Relaxed structures: Sc

Films of Sc with (0001) faces were cut to different thicknesses. Each has the bulk's composition, and bare surfaces. The in-plane lattice was held at the bulk's, and all atoms relaxed.

The (0001) surface of Sc (P63/mmc), 5.1 Å film, relaxed in PBEsol (VASP):
2
Lattice="3.2773 0 0 -1.6387 2.8382 0 0 0 15.5398" pbc="T T F"
Sc 0 1.892 6.599
Sc 1.639 0.946 8.941

The (0001) surface of Sc (P63/mmc), 7.6 Å film, relaxed in PBEsol (VASP):
3
Lattice="3.2773 0 0 -1.6387 2.8382 0 0 0 18.0795" pbc="T T F"
Sc 0 1.892 6.578
Sc 1.639 0.946 9.04
Sc 0 1.892 11.501

The (0001) surface of Sc (P63/mmc), 10.2 Å film, relaxed in PBEsol (VASP):
4
Lattice="3.2773 0 0 -1.6387 2.8382 0 0 0 20.6193" pbc="T T F"
Sc 0 1.892 6.553
Sc 1.639 0.946 9.025
Sc 0 1.892 11.595
Sc 1.639 0.946 14.066

The (0001) surface of Sc (P63/mmc), 12.7 Å film, relaxed in PBEsol (VASP):
5
Lattice="3.2773 0 0 -1.6387 2.8382 0 0 0 23.1591" pbc="T T F"
Sc 0 1.892 6.548
Sc 1.639 0.946 9.014
Sc 0 1.892 11.58
Sc 1.639 0.946 14.145
Sc 0 1.892 16.611
